Relaxed structures: Ta2Mo2SeTe7

Biaxial strain was applied to Ta2Mo2SeTe7 in the (001) plane. Positive strain is tensile. Indices refer to the conventional cell of the ordered crystal (Pm). The atoms and the rest of the lattice relaxed, so that the only stress is the imposed one.

Ta2Mo2SeTe7 (Pm), +0.75% biaxial strain in the (001) plane, relaxed in r2SCAN+rVV10:
{"group": "Pm", "cell": {"a": 6.449, "b": 3.539, "c": 13.566, "beta": 93.56}, "sites": [["Mo", "1a", 0.5865, 0, 0.4973], ["Mo", "1b", 0.9467, 0.5, 0.5125], ["Se", "1a", 0.6689, 0, 0.1078], ["Ta", "1a", 0.0337, 0, 0.0164], ["Ta", "1b", 0.4362, 0.5, 0.013], ["Te", "1a", 0.1803, 0, 0.4027], ["Te", "1a", 0.2968, 0, 0.8638], ["Te", "1a", 0.8628, 0, 0.6545], ["Te", "1b", 0.1693, 0.5, 0.1652], ["Te", "1b", 0.3535, 0.5, 0.6081], ["Te", "1b", 0.6713, 0.5, 0.3543], ["Te", "1b", 0.7939, 0.5, 0.895]]}

Ta2Mo2SeTe7 (Pm), +0.75% biaxial strain in the (001) plane, relaxed in rVV10:
{"group": "Pm", "cell": {"a": 6.553, "b": 3.592, "c": 13.657, "beta": 93.41}, "sites": [["Mo", "1a", 0.5861, 0, 0.4974], ["Mo", "1b", 0.9447, 0.5, 0.5131], ["Se", "1a", 0.6697, 0, 0.108], ["Ta", "1a", 0.0374, 0, 0.0162], ["Ta", "1b", 0.4349, 0.5, 0.0122], ["Te", "1a", 0.1793, 0, 0.4023], ["Te", "1a", 0.2991, 0, 0.8611], ["Te", "1a", 0.8606, 0, 0.6566], ["Te", "1b", 0.1695, 0.5, 0.1667], ["Te", "1b", 0.3521, 0.5, 0.6097], ["Te", "1b", 0.6709, 0.5, 0.3528], ["Te", "1b", 0.7957, 0.5, 0.8945]]}

Ta2Mo2SeTe7 (Pm), +1.5% biaxial strain in the (001) plane, relaxed in r2SCAN+rVV10:
{"group": "Pm", "cell": {"a": 6.497, "b": 3.566, "c": 13.48, "beta": 93.44}, "sites": [["Mo", "1a", 0.5868, 0, 0.4976], ["Mo", "1b", 0.9468, 0.5, 0.5129], ["Se", "1a", 0.6677, 0, 0.1069], ["Ta", "1a", 0.034, 0, 0.0163], ["Ta", "1b", 0.4357, 0.5, 0.0123], ["Te", "1a", 0.1811, 0, 0.4033], ["Te", "1a", 0.297, 0, 0.8632], ["Te", "1a", 0.8623, 0, 0.655], ["Te", "1b", 0.1687, 0.5, 0.165], ["Te", "1b", 0.3531, 0.5, 0.6082], ["Te", "1b", 0.6721, 0.5, 0.3545], ["Te", "1b", 0.7946, 0.5, 0.8954]]}

Ta2Mo2SeTe7 (Pm), +1.5% biaxial strain in the (001) plane, relaxed in rVV10:
{"group": "Pm", "cell": {"a": 6.602, "b": 3.618, "c": 13.58, "beta": 93.32}, "sites": [["Mo", "1a", 0.5867, 0, 0.4976], ["Mo", "1b", 0.9451, 0.5, 0.5133], ["Se", "1a", 0.6683, 0, 0.1073], ["Ta", "1a", 0.0372, 0, 0.0161], ["Ta", "1b", 0.4343, 0.5, 0.0119], ["Te", "1a", 0.1802, 0, 0.4027], ["Te", "1a", 0.2992, 0, 0.8609], ["Te", "1a", 0.8608, 0, 0.6567], ["Te", "1b", 0.1684, 0.5, 0.1665], ["Te", "1b", 0.3523, 0.5, 0.6097], ["Te", "1b", 0.6716, 0.5, 0.353], ["Te", "1b", 0.796, 0.5, 0.8949]]}

Ta2Mo2SeTe7 (Pm), +2.25% biaxial strain in the (001) plane, relaxed in r2SCAN+rVV10:
{"group": "Pm", "cell": {"a": 6.545, "b": 3.592, "c": 13.402, "beta": 93.35}, "sites": [["Mo", "1a", 0.5868, 0, 0.4979], ["Mo", "1b", 0.9469, 0.5, 0.5131], ["Se", "1a", 0.6666, 0, 0.1063], ["Ta", "1a", 0.0337, 0, 0.0162], ["Ta", "1b", 0.436, 0.5, 0.0118], ["Te", "1a", 0.1815, 0, 0.4036], ["Te", "1a", 0.2969, 0, 0.8629], ["Te", "1a", 0.8621, 0, 0.6553], ["Te", "1b", 0.1688, 0.5, 0.1647], ["Te", "1b", 0.3527, 0.5, 0.6084], ["Te", "1b", 0.6723, 0.5, 0.3547], ["Te", "1b", 0.7955, 0.5, 0.8956]]}

Ta2Mo2SeTe7 (Pm), +2.25% biaxial strain in the (001) plane, relaxed in rVV10:
{"group": "Pm", "cell": {"a": 6.651, "b": 3.645, "c": 13.509, "beta": 93.2}, "sites": [["Mo", "1a", 0.5879, 0, 0.4977], ["Mo", "1b", 0.9462, 0.5, 0.5133], ["Se", "1a", 0.666, 0, 0.1068], ["Ta", "1a", 0.0361, 0, 0.0161], ["Ta", "1b", 0.4333, 0.5, 0.0117], ["Te", "1a", 0.1818, 0, 0.403], ["Te", "1a", 0.2988, 0, 0.861], ["Te", "1a", 0.8615, 0, 0.6568], ["Te", "1b", 0.1665, 0.5, 0.1662], ["Te", "1b", 0.353, 0.5, 0.6096], ["Te", "1b", 0.6731, 0.5, 0.3531], ["Te", "1b", 0.7958, 0.5, 0.8952]]}

Ta2Mo2SeTe7 (Pm), +2.25% biaxial strain in the (001) plane, other dimensions held, relaxed in r2SCAN+rVV10:
{"group": "Pm", "cell": {"a": 6.545, "b": 3.592, "c": 13.734, "beta": 94.07}, "sites": [["Mo", "1a", 0.5865, 0, 0.4976], ["Mo", "1b", 0.9468, 0.5, 0.5123], ["Se", "1a", 0.669, 0, 0.1055], ["Ta", "1a", 0.0328, 0, 0.0163], ["Ta", "1b", 0.438, 0.5, 0.0131], ["Te", "1a", 0.1784, 0, 0.4045], ["Te", "1a", 0.2946, 0, 0.8673], ["Te", "1a", 0.8658, 0, 0.6517], ["Te", "1b", 0.1711, 0.5, 0.1616], ["Te", "1b", 0.3554, 0.5, 0.6061], ["Te", "1b", 0.6681, 0.5, 0.3575], ["Te", "1b", 0.7934, 0.5, 0.897]]}

Ta2Mo2SeTe7 (Pm), +2.25% biaxial strain in the (001) plane, other dimensions held, relaxed in rVV10:
{"group": "Pm", "cell": {"a": 6.651, "b": 3.645, "c": 13.749, "beta": 93.58}, "sites": [["Mo", "1a", 0.5861, 0, 0.4978], ["Mo", "1b", 0.9445, 0.5, 0.5131], ["Se", "1a", 0.6687, 0, 0.1056], ["Ta", "1a", 0.0374, 0, 0.016], ["Ta", "1b", 0.4359, 0.5, 0.0121], ["Te", "1a", 0.1784, 0, 0.4038], ["Te", "1a", 0.2988, 0, 0.8636], ["Te", "1a", 0.8619, 0, 0.6546], ["Te", "1b", 0.1696, 0.5, 0.1641], ["Te", "1b", 0.3527, 0.5, 0.6082], ["Te", "1b", 0.6694, 0.5, 0.3554], ["Te", "1b", 0.7966, 0.5, 0.8963]]}
